Relaxed structures: Ge7C

Films of Ge7C with (010) faces were cut to different thicknesses. Each has the bulk's composition, and bare surfaces. Indices refer to the conventional cell of the ordered crystal (Cm). The in-plane lattice was held at the bulk's, and all atoms relaxed.

The (010) surface of Ge7C (Cm), 3.8 Å film, relaxed in PBEsol:
16
Lattice="6.6455 0 0 -2.1873 12.4533 0 0 0 14.9076" pbc="T T F"
Ge 3.158 11.444 5.764
Ge 3.063 2.509 6.019
Ge -1.229 8.172 6.174
Ge 3.454 0.202 6.893
Ge 3.501 9.406 7.122
Ge -1.841 12.412 7.264
Ge 1.255 3.452 7.442
C -0.153 11.556 7.45
C 0.94 5.33 7.458
Ge 0.162 9.679 7.465
Ge -0.747 6.186 7.644
Ge 4.595 3.179 7.785
Ge 2.36 6.428 8.014
Ge -0.136 1.945 8.734
Ge 1.97 8.736 8.888
Ge 4.252 5.217 9.144

The (010) surface of Ge7C (Cm), 5.7 Å film, relaxed in PBEsol:
24
Lattice="6.6455 0 0 -2.1873 12.4533 0 0 0 16.8152" pbc="T T F"
Ge 3.146 2.292 5.957
Ge -0.634 8.725 6.067
Ge 3.424 11.914 6.118
Ge 1.068 3.395 6.77
C 0.878 5.267 6.817
Ge 3.759 9.542 6.794
Ge -0.689 6.352 6.917
Ge 1.092 12.444 7.01
Ge -0.372 2.134 8.408
Ge 3.756 2.597 8.408
Ge 4.281 5.177 8.408
Ge 1.871 5.96 8.408
Ge 2.222 8.486 8.408
Ge -0.071 9.584 8.408
C -0.087 11.623 8.408
Ge -2.061 12.038 8.408
Ge 1.092 12.444 9.805
Ge -0.689 6.352 9.898
Ge 1.068 3.395 10.045
C 0.878 5.267 9.998
Ge 3.759 9.542 10.022
Ge -0.634 8.725 10.748
Ge 3.424 11.914 10.697
Ge 3.146 2.292 10.858

The (010) surface of Ge7C (Cm), 7.6 Å film, relaxed in PBEsol:
32
Lattice="6.6455 0 0 -2.1873 12.4533 0 0 0 18.7228" pbc="T T F"
Ge 3.195 2.235 5.836
Ge -0.721 8.684 6.073
Ge 3.423 11.913 6.384
Ge 1.231 3.41 6.82
C 0.917 5.273 6.913
Ge -0.687 6.281 6.898
Ge 3.755 9.505 6.898
Ge 3.249 0.097 7.148
Ge 4.178 2.732 8.145
Ge 4.28 5.199 8.257
Ge 1.944 6.047 8.361
Ge 2.068 8.51 8.381
Ge -0.114 9.708 8.366
Ge -0.095 2.261 8.458
C -0.046 11.714 8.587
Ge -1.973 12.282 8.584
C 1.048 5.487 10.135
Ge -0.88 6.056 10.139
Ge 3.162 2.283 10.342
Ge -1.189 8.488 10.265
Ge 0.98 3.481 10.357
Ge 0.851 12.274 10.362
Ge 3.187 11.426 10.466
Ge 3.084 8.958 10.578
Ge 2.156 6.324 11.575
Ge 0.407 0.055 11.824
Ge 4.848 3.279 11.825
C -0.176 11.5 11.81
Ge 0.137 9.637 11.902
Ge 4.517 5.687 12.339
Ge 0.372 2.457 12.65
Ge 2.101 8.461 12.887

The (010) surface of Ge7C (Cm), 9.5 Å film, relaxed in PBEsol:
40
Lattice="6.6455 0 0 -2.1873 12.4533 0 0 0 20.6304" pbc="T T F"
Ge 3.211 2.264 5.922
Ge -0.693 8.687 6.021
Ge 3.372 11.856 6.189
Ge 3.737 9.471 6.75
Ge 1.263 3.499 6.861
Ge -0.603 6.361 7.009
C 0.993 5.354 7.06
Ge 3.288 0.074 7.168
Ge 4.18 2.779 8.218
Ge 2.144 8.518 8.311
Ge -0.059 9.632 8.298
Ge -0.094 2.246 8.376
Ge 4.325 5.257 8.371
Ge -2.003 12.261 8.364
C -0.076 11.645 8.544
Ge 1.973 6.076 8.582
Ge 3.042 2.222 10.315
Ge 0.926 3.433 10.315
C 1.049 5.443 10.315
Ge -0.861 6.083 10.315
Ge -1.003 8.581 10.315
Ge 3.313 9.246 10.315
Ge 3.269 11.662 10.315
Ge 0.766 12.23 10.315
Ge 1.973 6.076 12.049
C -0.076 11.645 12.086
Ge -0.094 2.246 12.254
Ge 4.325 5.257 12.26
Ge 2.144 8.518 12.32
Ge -0.059 9.632 12.333
Ge -2.003 12.261 12.266
Ge 4.18 2.779 12.412
Ge 3.288 0.074 13.463
C 0.993 5.354 13.57
Ge -0.603 6.361 13.621
Ge 1.263 3.499 13.769
Ge 3.737 9.471 13.88
Ge 3.372 11.856 14.441
Ge -0.693 8.687 14.609
Ge 3.211 2.264 14.708
